Relaxed structures: Cu4Sn3Bi

The amount of Sb in Cu4Sn3Bi was varied, by putting it in place of one Sn atom (site 3 of 3) in cells of 32 and 16 atoms. In each cell the atoms and the lattice relaxed.

Cu4Sn3Bi (Pmm2), relaxed in BEEF-vdW (VASP):
{"group": "Pmm2", "cell": {"a": 4.304, "b": 5.153, "c": 7.483}, "sites": [["Bi", "1b", 0, 0.5, 0.6675], ["Cu", "2g", 0, 0.2485, 0.0071], ["Cu", "2h", 0.5, 0.2458, 0.4927], ["Sn", "1a", 0, 0, 0.3319], ["Sn", "1c", 0.5, 0, 0.8354], ["Sn", "1d", 0.5, 0.5, 0.1657]]}

Cu4Sn3Bi (Pmm2), relaxed in LDA (VASP):
{"group": "Pmm2", "cell": {"a": 4.147, "b": 4.956, "c": 7.21}, "sites": [["Bi", "1b", 0, 0.5, 0.6673], ["Cu", "2g", 0, 0.2485, 0.0067], ["Cu", "2h", 0.5, 0.2456, 0.493], ["Sn", "1a", 0, 0, 0.3313], ["Sn", "1c", 0.5, 0, 0.8364], ["Sn", "1d", 0.5, 0.5, 0.1657]]}

Sb substituting for Sn (site 3 of 3) in Cu4Sn3Bi (Pmm2), 8.33% Sb, relaxed in r2SCAN (our DFT code):
{"group": "Fmm2", "cell": {"a": 10.13, "b": 16.787, "c": 14.592}, "sites": [["Bi", "8b", 0.25, 0.25, 0.1666], ["Bi", "8d", 0.2481, 0, 0.165], ["Cu", "8d", 0.124, 0, 0.4971], ["Cu", "8d", 0.1244, 0, 0.9949], ["Cu", "16e", 0.1226, 0.1243, 0.7539], ["Cu", "16e", 0.1227, 0.1248, 0.2531], ["Cu", "16e", 0.124, 0.2492, 0.9975], ["Sb", "4a", 0, 0, 0.8343], ["Sn", "4a", 0, 0, 0.3351], ["Sn", "8c", 0, 0.1245, 0.0817], ["Sn", "8c", 0, 0.1258, 0.5813], ["Sn", "8c", 0, 0.2499, 0.3349], ["Sn", "16e", 0.2474, 0.1259, 0.4173]]}

Sb substituting for Sn (site 3 of 3) in Cu4Sn3Bi (Pmm2), 8.33% Sb, relaxed in PBEsol (our DFT code):
{"group": "Fmm2", "cell": {"a": 10.041, "b": 16.69, "c": 14.525}, "sites": [["Bi", "8b", 0.25, 0.25, 0.1665], ["Bi", "8d", 0.2486, 0, 0.165], ["Cu", "8d", 0.124, 0, 0.497], ["Cu", "8d", 0.1244, 0, 0.9951], ["Cu", "16e", 0.1229, 0.1243, 0.7539], ["Cu", "16e", 0.1229, 0.1248, 0.253], ["Cu", "16e", 0.124, 0.2493, 0.9975], ["Sb", "4a", 0, 0, 0.8343], ["Sn", "4a", 0, 0, 0.3348], ["Sn", "8c", 0, 0.1246, 0.082], ["Sn", "8c", 0, 0.1256, 0.5819], ["Sn", "8c", 0, 0.25, 0.3348], ["Sn", "16e", 0.2478, 0.1258, 0.4171]]}

Sb substituting for Sn (site 3 of 3) in Cu4Sn3Bi (Pmm2), 8.33% Sb, relaxed in BEEF-vdW (VASP):
{"group": "Fmm2", "cell": {"a": 10.355, "b": 17.118, "c": 14.989}, "sites": [["Bi", "8b", 0.25, 0.25, 0.1663], ["Bi", "8d", 0.248, 0, 0.1643], ["Cu", "8d", 0.124, 0, 0.4966], ["Cu", "8d", 0.1243, 0, 0.9944], ["Cu", "16e", 0.1226, 0.1241, 0.7543], ["Cu", "16e", 0.1228, 0.1248, 0.2535], ["Cu", "16e", 0.124, 0.2493, 0.9971], ["Sb", "4a", 0, 0, 0.8347], ["Sn", "4a", 0, 0, 0.3351], ["Sn", "8c", 0, 0.1244, 0.0829], ["Sn", "8c", 0, 0.1257, 0.5823], ["Sn", "8c", 0, 0.2499, 0.335], ["Sn", "16e", 0.2477, 0.1259, 0.4168]]}

Sb substituting for Sn (site 3 of 3) in Cu4Sn3Bi (Pmm2), 8.33% Sb, relaxed in HSE06 (our DFT code):
{"group": "Fmm2", "cell": {"a": 10.226, "b": 16.821, "c": 14.663}, "sites": [["Bi", "8b", 0.25, 0.25, 0.1666], ["Bi", "8d", 0.2476, 0, 0.1645], ["Cu", "8d", 0.1242, 0, 0.4979], ["Cu", "8d", 0.1244, 0, 0.9945], ["Cu", "16e", 0.1228, 0.124, 0.7537], ["Cu", "16e", 0.1232, 0.1247, 0.2526], ["Cu", "16e", 0.1242, 0.2486, 0.9978], ["Sb", "4a", 0, 0, 0.8343], ["Sn", "4a", 0, 0, 0.3357], ["Sn", "8c", 0, 0.1241, 0.0826], ["Sn", "8c", 0, 0.1263, 0.5815], ["Sn", "8c", 0, 0.2496, 0.335], ["Sn", "16e", 0.2467, 0.126, 0.4169]]}

Sb substituting for Sn (site 3 of 3) in Cu4Sn3Bi (Pmm2), 16.7% Sb, relaxed in r2SCAN (our DFT code):
{"group": "Fmm2", "cell": {"a": 8.401, "b": 10.136, "c": 14.592}, "sites": [["Bi", "8c", 0, 0.2478, 0.1657], ["Cu", "8c", 0, 0.1238, 0.9963], ["Cu", "8c", 0, 0.1238, 0.4963], ["Cu", "16e", 0.249, 0.1226, 0.7539], ["Sb", "4a", 0, 0, 0.8345], ["Sn", "4a", 0, 0, 0.3339], ["Sn", "8b", 0.25, 0.25, 0.4176], ["Sn", "8d", 0.25, 0, 0.0821]]}

Sb substituting for Sn (site 3 of 3) in Cu4Sn3Bi (Pmm2), 16.7% Sb, relaxed in PBEsol (our DFT code):
{"group": "Fmm2", "cell": {"a": 8.36, "b": 10.051, "c": 14.504}, "sites": [["Bi", "8c", 0, 0.2484, 0.1659], ["Cu", "8c", 0, 0.1238, 0.9962], ["Cu", "8c", 0, 0.1239, 0.4964], ["Cu", "16e", 0.2491, 0.1229, 0.7538], ["Sb", "4a", 0, 0, 0.8341], ["Sn", "4a", 0, 0, 0.3336], ["Sn", "8b", 0.25, 0.25, 0.4177], ["Sn", "8d", 0.25, 0, 0.5823]]}

Sb substituting for Sn (site 3 of 3) in Cu4Sn3Bi (Pmm2), 16.7% Sb, relaxed in BEEF-vdW (VASP):
{"group": "Fmm2", "cell": {"a": 8.611, "b": 10.356, "c": 14.896}, "sites": [["Bi", "8c", 0, 0.2473, 0.1659], ["Cu", "8c", 0, 0.1237, 0.9955], ["Cu", "8c", 0, 0.1237, 0.496], ["Cu", "16e", 0.2484, 0.1227, 0.7543], ["Sb", "4a", 0, 0, 0.8338], ["Sn", "4a", 0, 0, 0.3329], ["Sn", "8b", 0.25, 0.25, 0.4181], ["Sn", "8d", 0.2497, 0, 0.0824]]}

Sb substituting for Sn (site 3 of 3) in Cu4Sn3Bi (Pmm2), 16.7% Sb, relaxed in LDA (VASP):
{"group": "Fmm2", "cell": {"a": 8.284, "b": 9.965, "c": 14.412}, "sites": [["Bi", "8c", 0, 0.2486, 0.1657], ["Cu", "8c", 0, 0.1238, 0.4962], ["Cu", "8c", 0, 0.1238, 0.9962], ["Cu", "16e", 0.2494, 0.1228, 0.7539], ["Sb", "4a", 0, 0, 0.8343], ["Sn", "4a", 0, 0, 0.334], ["Sn", "8b", 0.25, 0.25, 0.4175], ["Sn", "8d", 0.25, 0, 0.5824]]}

Sb substituting for Sn (site 3 of 3) in Cu4Sn3Bi (Pmm2), 16.7% Sb, relaxed in HSE06 (our DFT code):
{"group": "Fmm2", "cell": {"a": 8.433, "b": 10.231, "c": 14.628}, "sites": [["Bi", "8c", 0, 0.2466, 0.1658], ["Cu", "8c", 0, 0.1238, 0.9962], ["Cu", "8c", 0, 0.1239, 0.4967], ["Cu", "16e", 0.2479, 0.1228, 0.7537], ["Sb", "4a", 0, 0, 0.8345], ["Sn", "4a", 0, 0, 0.3334], ["Sn", "8b", 0.25, 0.25, 0.4176], ["Sn", "8d", 0.2497, 0, 0.0825]]}
